Relaxed structures from a DFT study of InGaZnO4 (R3m) with Ge on 11.1% of the Zn sites (1.4×10²¹ cm⁻³); crystal with Ga and Zn in separate layers, periodic array of neutral dopants, at the undoped r2SCAN lattice

They can include metastable forms, forms that only their symmetry keeps from distorting, and reference structures, such as a clean host or a free molecule. Many lattices were held, and may come from another functional.

A doped cell (9 Ga, 1 Ge, 9 In, 36 O and 8 Zn atoms), relaxed in r2SCAN on the undoped crystal's lattice:
63
Lattice="-4.966 8.6013 0 9.932 0 0 4.966 -0.9557 -8.5883" pbc="T T T"
Zn 8.305 4.807 -8.575
Zn 11.562 4.806 -8.576
O 3.46 3.905 -8.134
O 6.473 3.905 -8.134
O 4.966 6.528 -8.123
O 4.966 0.947 -8.044
O 8.282 0.95 -8.043
O 11.582 0.95 -8.043
O 9.933 3.815 -8.042
O 1.648 6.705 -8.037
O 8.285 6.705 -8.037
O 3.302 1.953 -6.173
O 6.629 1.952 -6.173
O 1.688 4.756 -6.162
O 8.243 4.755 -6.164
Ga 4.966 0.97 -6.08
Ga 8.28 0.958 -6.066
Ga 11.583 0.958 -6.066
O 9.931 1.917 -6.068
Ga 9.932 3.822 -6.064
O 4.966 4.781 -6.147
Ga 1.659 6.689 -6.065
Ga 8.273 6.688 -6.065
O 3.344 7.63 -6.141
O 6.587 7.629 -6.143
O 0 7.652 -6.055
Ga 3.32 3.825 -5.981
Ga 6.611 3.825 -5.98
Ga 4.966 6.683 -5.965
O 1.681 0.945 -4.126
O 8.251 0.945 -4.126
O 4.966 1.001 -4.141
O 3.336 3.827 -4.078
O 6.597 3.827 -4.078
O 0 3.874 -4.108
O -1.655 6.66 -4.108
O 1.656 6.66 -4.107
O 4.967 6.665 -4.062
In 9.932 1.91 -3.071
In 0.001 7.677 -3.108
In 3.313 1.906 -3.011
In 6.62 1.906 -3.009
In 1.675 4.767 -3.022
In 8.257 4.767 -3.021
In 3.305 7.647 -3.008
In 6.628 7.647 -3.008
In 4.966 4.777 -2.94
O 3.335 -0.012 -1.98
O 6.597 -0.013 -1.979
O 9.932 0.014 -1.989
O 1.645 2.864 -1.977
O 4.966 2.85 -1.959
O 8.287 2.865 -1.977
O 3.291 5.737 -1.942
O 6.641 5.737 -1.943
O 0 5.747 -1.836
Zn 3.282 0.011 -0.021
Zn 6.651 0.011 -0.02
Zn 9.932 0.004 -0.028
Zn 1.652 2.823 -0.018
Zn 8.28 2.825 -0.017
Zn 4.966 2.862 -0.007
Ge 0.001 5.741 -0.019
